Relaxed structures: Nb3Sn

Hydrostatic pressure was applied to Nb3Sn. The atoms and the lattice relaxed at each pressure.

Nb3Sn (Pm-3n), at 3 GPa, relaxed in PBEsol:
{"group": "Pm-3n", "cell": {"a": 5.23}, "sites": [["Nb", "6c", 0, 0.5, 0.25], ["Sn", "2a", 0, 0, 0]]}

Nb3Sn (Pm-3n), at 6 GPa, relaxed in PBEsol:
{"group": "Pm-3n", "cell": {"a": 5.203}, "sites": [["Nb", "6c", 0, 0.5, 0.25], ["Sn", "2a", 0, 0, 0]]}

Nb3Sn (Pm-3n), at 9 GPa, relaxed in PBEsol:
{"group": "Pm-3n", "cell": {"a": 5.178}, "sites": [["Nb", "6c", 0, 0.5, 0.25], ["Sn", "2a", 0, 0, 0]]}
